Relaxed structures: Pd2SeS3

One point defect at a time was put into Pd2SeS3: S vacancy (site 1 of 3); Se vacancy; Pd vacancy (next to 2 S and 2 Se). The perfect cell has 24 atoms. Its lattice was held, and the atoms relaxed.

A neutral S vacancy (site 1 of 3) in Pd2SeS3 (P21), 24-atom cell, relaxed in r2SCAN:
23
Lattice="5.6498 5.5406 0.0016 -5.6498 5.5406 -0.0016 0.0082 5.5406 8.01" pbc="T T T"
Pd 4.288 5.529 0.111
S -0.759 2.195 0.615
Se -3.522 6.177 0.673
Se 1.944 6.164 0.685
S -0.793 4.933 3.43
S -3.62 8.885 3.438
S 2.038 8.885 3.43
S -0.792 10.483 3.42
Pd 1.402 5.525 4.03
Pd -1.423 8.3 4.027
Pd 1.4 11.066 4.033
Pd 4.224 8.307 4.068
S -2.053 6.119 4.616
S 0.768 7.71 4.614
S -2.052 11.653 4.631
S 0.772 13.249 4.639
S 0.833 10.494 7.213
Se -2.09 8.932 7.279
S -4.921 10.551 7.356
Se -1.749 14.144 7.508
Pd -1.376 11.214 7.715
Pd 1.296 13.943 7.91
Pd 1.408 8.338 7.971

A neutral S vacancy (site 1 of 3) in Pd2SeS3 (P21), 24-atom cell, relaxed in PBEsol:
23
Lattice="5.6245 5.5317 0.0253 -5.6245 5.5317 -0.0253 0.0419 5.5317 7.452" pbc="T T T"
Pd 4.251 5.519 0.092
S -0.757 2.163 0.616
Se -3.495 6.153 0.595
Se 1.924 6.159 0.63
S -0.751 4.925 3.195
S -3.575 8.891 3.209
S 2.073 8.888 3.194
S -0.761 10.476 3.163
Pd 1.423 5.524 3.834
Pd -1.392 8.309 3.803
Pd 1.416 11.053 3.808
Pd 4.228 8.325 3.913
S -2.02 6.13 4.35
S 0.789 7.712 4.365
S -2.008 11.651 4.409
S 0.791 13.231 4.434
S 0.856 10.439 6.623
Se -2.041 8.896 6.708
S -4.882 10.509 6.732
Se -1.756 14.147 6.915
Pd -1.336 11.201 7.013
Pd 1.3 13.87 7.213
Pd 1.404 8.305 7.374

A neutral Se vacancy in Pd2SeS3 (P21), 24-atom cell, relaxed in r2SCAN:
23
Lattice="5.6498 5.5406 0.0016 -5.6498 5.5406 -0.0016 0.0082 5.5406 8.01" pbc="T T T"
Pd 1.379 8.45 0.128
S -0.704 2.195 0.591
S -0.836 7.748 0.611
Se 2.065 6.161 0.716
S -0.791 4.895 3.408
S -3.62 8.848 3.418
S 2.023 8.836 3.427
S -0.803 10.436 3.436
Pd -1.427 8.257 4.034
Pd 4.22 8.258 4.03
Pd 1.393 11.022 4.01
Pd 1.394 5.475 4.058
S -2.066 6.067 4.59
S 0.769 7.667 4.647
S -2.059 11.614 4.636
S 0.771 13.199 4.602
Se 3.677 8.943 7.149
Se -2.089 8.917 7.279
S 0.739 10.47 7.39
S -4.615 10.811 7.586
Pd 1.357 8.257 7.732
Pd -1.397 11.136 7.893
Pd 4.332 11.174 7.964

A neutral Se vacancy in Pd2SeS3 (P21), 24-atom cell, relaxed in PBEsol:
23
Lattice="5.6245 5.5317 0.0253 -5.6245 5.5317 -0.0253 0.0419 5.5317 7.452" pbc="T T T"
Pd 1.351 8.423 0.044
S -0.678 2.181 0.549
S -0.833 7.702 0.477
Se 2.056 6.178 0.734
S -0.734 4.888 3.168
S 2.033 8.821 3.194
S -3.568 8.858 3.199
S -0.784 10.423 3.257
Pd 4.223 8.262 3.837
Pd 1.407 10.997 3.791
Pd -1.401 8.258 3.863
Pd 1.406 5.449 3.954
S -2.042 6.055 4.317
S 0.79 13.165 4.359
S 0.799 7.662 4.469
S -2.027 11.617 4.477
Se 3.671 8.973 6.567
Se -2.037 8.883 6.662
S 0.795 10.447 6.839
S -4.639 10.722 6.883
Pd 1.38 8.226 7.054
Pd -1.36 11.162 7.079
Pd 4.319 11.164 7.38

A neutral Pd vacancy (next to 2 S and 2 Se) in Pd2SeS3 (P21), 24-atom cell, relaxed in r2SCAN:
23
Lattice="5.6498 5.5406 0.0016 -5.6498 5.5406 -0.0016 0.0082 5.5406 8.01" pbc="T T T"
Pd 4.256 5.562 0.008
Pd 1.384 8.371 0.013
Se 1.981 6.086 0.626
S -0.775 7.759 0.59
S -0.749 2.134 0.702
Se -3.562 6.205 0.757
S -0.774 4.93 3.419
S -3.601 8.874 3.413
S 2.047 8.871 3.413
S -0.777 10.468 3.409
Pd 1.42 5.518 4.006
Pd -1.406 8.29 4.018
Pd 4.245 8.291 4.027
Pd 1.419 11.057 4.019
S -2.032 6.107 4.61
S 0.792 7.698 4.611
S -2.038 11.642 4.599
S 0.796 13.247 4.622
S 0.75 10.545 7.178
Se -1.976 8.854 7.334
Se 3.523 8.899 7.301
S -4.846 10.551 7.451
Pd -1.352 11.122 7.972

A neutral Pd vacancy (next to 2 S and 2 Se) in Pd2SeS3 (P21), 24-atom cell, relaxed in PBEsol:
23
Lattice="5.6245 5.5317 0.0253 -5.6245 5.5317 -0.0253 0.0419 5.5317 7.452" pbc="T T T"
Pd 4.249 5.549 0.022
Pd 1.375 8.348 0.034
S -0.785 7.748 0.543
Se 1.954 6.044 0.551
S -0.773 2.1 0.81
Se -3.527 6.207 0.848
S -0.744 4.926 3.132
S -3.56 8.873 3.13
S 2.052 8.864 3.113
S -0.761 10.445 3.121
Pd 1.431 5.517 3.719
Pd -1.383 8.282 3.735
Pd 1.43 11.046 3.738
Pd 4.242 8.284 3.761
S -2.002 6.111 4.319
S 0.802 7.682 4.312
S -2.024 11.63 4.303
S 0.81 13.231 4.359
S 0.75 10.513 6.52
Se 3.562 8.905 6.677
Se -1.92 8.83 6.841
S -4.764 10.537 6.953
Pd -1.312 11.105 7.415
